Relaxed structures: Cs2CaCd2S4

A uniaxial stress strained Cs2CaCd2S4 along [100]. Positive strain is tensile. Indices refer to the conventional cell of the ordered crystal (C2/m). The atoms and the rest of the lattice relaxed, so that the only stress is the imposed one.

Cs2CaCd2S4 (C2/m), relaxed in AM05 (VASP):
{"group": "C2/m", "cell": {"a": 15.982, "b": 4.213, "c": 8.094, "beta": 107.78}, "sites": [["Ca", "2a", 0, 0, 0], ["Cd", "4i", 0.1686, 0.5, 0.9773], ["Cs", "4i", 0.126, 0, 0.5438], ["S", "4i", 0.0178, 0.5, 0.7762], ["S", "4i", 0.2031, 0, 0.1679]]}

Cs2CaCd2S4 (C2/m), -2.4% uniaxial strain along [100], relaxed in r2SCAN (our DFT code):
{"group": "C2/m", "cell": {"a": 15.666, "b": 4.266, "c": 8.159, "beta": 107.46}, "sites": [["Ca", "2a", 0, 0, 0], ["Cd", "4i", 0.1677, 0.5, 0.9777], ["Cs", "4i", 0.1279, 0, 0.5444], ["S", "4i", 0.0154, 0.5, 0.775], ["S", "4i", 0.2012, 0, 0.1654]]}

Cs2CaCd2S4 (C2/m), -2.4% uniaxial strain along [100], relaxed in PBEsol (our DFT code):
{"group": "C2/m", "cell": {"a": 15.422, "b": 4.211, "c": 8.02, "beta": 107.46}, "sites": [["Ca", "2a", 0, 0, 0], ["Cd", "4i", 0.1675, 0.5, 0.9784], ["Cs", "4i", 0.1275, 0, 0.5466], ["S", "4i", 0.0141, 0.5, 0.7719], ["S", "4i", 0.2015, 0, 0.1694]]}

Cs2CaCd2S4 (C2/m), -1.2% uniaxial strain along [100], relaxed in r2SCAN (our DFT code):
{"group": "C2/m", "cell": {"a": 15.859, "b": 4.251, "c": 8.151, "beta": 107.64}, "sites": [["Ca", "2a", 0, 0, 0], ["Cd", "4i", 0.168, 0.5, 0.977], ["Cs", "4i", 0.1272, 0, 0.5433], ["S", "4i", 0.0165, 0.5, 0.7757], ["S", "4i", 0.2018, 0, 0.1658]]}

Cs2CaCd2S4 (C2/m), -1.2% uniaxial strain along [100], relaxed in PBEsol (our DFT code):
{"group": "C2/m", "cell": {"a": 15.612, "b": 4.197, "c": 8.012, "beta": 107.66}, "sites": [["Ca", "2a", 0, 0, 0], ["Cd", "4i", 0.1679, 0.5, 0.9776], ["Cs", "4i", 0.1268, 0, 0.5455], ["S", "4i", 0.0152, 0.5, 0.7724], ["S", "4i", 0.2021, 0, 0.1697]]}

Cs2CaCd2S4 (C2/m), +1.2% uniaxial strain along [100], relaxed in r2SCAN (our DFT code):
{"group": "C2/m", "cell": {"a": 16.244, "b": 4.225, "c": 8.133, "beta": 108.01}, "sites": [["Ca", "2a", 0, 0, 0], ["Cd", "4i", 0.1686, 0.5, 0.9763], ["Cs", "4i", 0.1259, 0, 0.5412], ["S", "4i", 0.0187, 0.5, 0.7773], ["S", "4i", 0.2035, 0, 0.1672]]}

Cs2CaCd2S4 (C2/m), +1.2% uniaxial strain along [100], relaxed in PBEsol (our DFT code):
{"group": "C2/m", "cell": {"a": 15.991, "b": 4.172, "c": 7.994, "beta": 108.03}, "sites": [["Ca", "2a", 0, 0, 0], ["Cd", "4i", 0.1685, 0.5, 0.9768], ["Cs", "4i", 0.1256, 0, 0.5434], ["S", "4i", 0.0175, 0.5, 0.7739], ["S", "4i", 0.2038, 0, 0.1709]]}

Cs2CaCd2S4 (C2/m), +2.4% uniaxial strain along [100], relaxed in r2SCAN (our DFT code):
{"group": "C2/m", "cell": {"a": 16.437, "b": 4.213, "c": 8.121, "beta": 108.17}, "sites": [["Ca", "2a", 0, 0, 0], ["Cd", "4i", 0.1689, 0.5, 0.9765], ["Cs", "4i", 0.1253, 0, 0.5403], ["S", "4i", 0.0199, 0.5, 0.7783], ["S", "4i", 0.2046, 0, 0.1682]]}

Cs2CaCd2S4 (C2/m), +2.4% uniaxial strain along [100], relaxed in PBEsol (our DFT code):
{"group": "C2/m", "cell": {"a": 16.18, "b": 4.161, "c": 7.982, "beta": 108.19}, "sites": [["Ca", "2a", 0, 0, 0], ["Cd", "4i", 0.1688, 0.5, 0.9769], ["Cs", "4i", 0.125, 0, 0.5425], ["S", "4i", 0.0187, 0.5, 0.7748], ["S", "4i", 0.2049, 0, 0.1718]]}

Cs2CaCd2S4 (C2/m), +2.4% uniaxial strain along [100], relaxed in AM05 (VASP):
{"group": "C2/m", "cell": {"a": 16.364, "b": 4.19, "c": 8.074, "beta": 108.1}, "sites": [["Ca", "2a", 0, 0, 0], ["Cd", "4i", 0.1692, 0.5, 0.9776], ["Cs", "4i", 0.1248, 0, 0.5421], ["S", "4i", 0.0202, 0.5, 0.7782], ["S", "4i", 0.2052, 0, 0.1697]]}

Cs2CaCd2S4 (C2/m), +2.4% uniaxial strain along [100], other dimensions held, relaxed in r2SCAN (our DFT code):
{"group": "C2/m", "cell": {"a": 16.437, "b": 4.238, "c": 8.162, "beta": 108.24}, "sites": [["Ca", "2a", 0, 0, 0], ["Cd", "4i", 0.1689, 0.5, 0.9767], ["Cs", "4i", 0.1253, 0, 0.5408], ["S", "4i", 0.0197, 0.5, 0.7791], ["S", "4i", 0.2044, 0, 0.1667]]}

Cs2CaCd2S4 (C2/m), +2.4% uniaxial strain along [100], other dimensions held, relaxed in PBEsol (our DFT code):
{"group": "C2/m", "cell": {"a": 16.18, "b": 4.184, "c": 8.022, "beta": 108.25}, "sites": [["Ca", "2a", 0, 0, 0], ["Cd", "4i", 0.1688, 0.5, 0.9771], ["Cs", "4i", 0.125, 0, 0.543], ["S", "4i", 0.0185, 0.5, 0.7757], ["S", "4i", 0.2047, 0, 0.1703]]}
